Crystal record: Ti2NP (P63/mmc)

The starting structure is a calculated one from the Open Quantum Materials Database.

Method
Our DFT code relaxed the cell in r2SCAN, with our DFT code's soft PAW datasets, plane waves to 500 eV, Gaussian smearing of 0.1 eV. A copy was also relaxed with the hybrid HSE06 (our DFT code) and PBEsol (our DFT code).

Computing times, on virtual CPUs of a shared AMD EPYC server
Method | k-points | One run
r2SCAN (our DFT code) | 13×13×3 | 28 s on 1 CPU
PBEsol (our DFT code) | 13×13×3 | 17 s on 1 CPU
MS2 (VASP) | 13×13×3 | not given
OFR2 (VASP) | 13×13×3 | not given
HSE06 (our DFT code) | 11×11×3 | 24 s on 4 CPUs
PBEsol+DMFT (w2dynamics) | 16×16×4 | not given
One run is the wall time to compute the 8-atom cell from scratch, at fixed geometry with those k-points, plus any analysis of its bands, orbitals and charges, which differs between methods. DMFT's k-points and times are for primitive cells, which can have fewer atoms, and one run covers its bands and all the iterations of its loop.

The formation energy's elemental references include orthorhombic P. The resistivity is only the part that phonons cause in a perfect, ordered crystal, by the Boltzmann equation with harmonic phonons and no thermal expansion. In tests, half of 74 compounds measured 1.1 to 2 times r2SCAN's value, or 1.2 to 2.1 times PBEsol's, in part from their defects. A quarter measured more, carbides often several times as much, and a few about a third less than was computed. The mean over directions is the inverse of the mean conductivity, and is near a polycrystal's value. HSE06 tends to make a metal's bands too wide and its moments too large, so a GGA is often nearer to measurement.

Structure
The crystal is hexagonal (P63/mmc). Its primitive cell in fractional coordinates:
a, b, c = 3.156, 3.156, 11.255 Å; α, β, γ = 90°, 90°, 120°
N 0 0 0
N 0 0 0.5
P 0.3333 0.6667 0.25
P 0.6667 0.3333 0.75
Ti 0.3333 0.6667 0.5991
Ti 0.6667 0.3333 0.4009
Ti 0.6667 0.3333 0.0991
Ti 0.3333 0.6667 0.9009

Properties
Property | r2SCAN | HSE06 | PBEsol
Formation energy (eV/atom) | −1.579 | −1.537 | −1.588
Volume per atom (Å³) | 12.14 | 11.90 | 11.82
Resistivity from phonons at 300 K (mean over directions), in μΩ cm | 21.5 | n/a | 18.1
Bulk modulus (GPa) | n/a | 220 | 213

It has no band gap in r2SCAN, and the states at the Fermi level are mainly Ti d. It has none in HSE06 either. Dynamical mean-field theory (PBEsol+DMFT in w2dynamics; U = 4.6 eV and J = 0.57 eV on Ti d; a static U of 6 eV on N p and 2 eV on P p) describes the paramagnet at 600 K. Such results depend on U and J, and some true Mott insulators stay metals. The paramagnet is a Fermi liquid. It has a mass enhancement of 1.2 and no large unscreened d moment.

Stability
At 0 K, r2SCAN finds no imaginary vibration in a supercell of 400 atoms.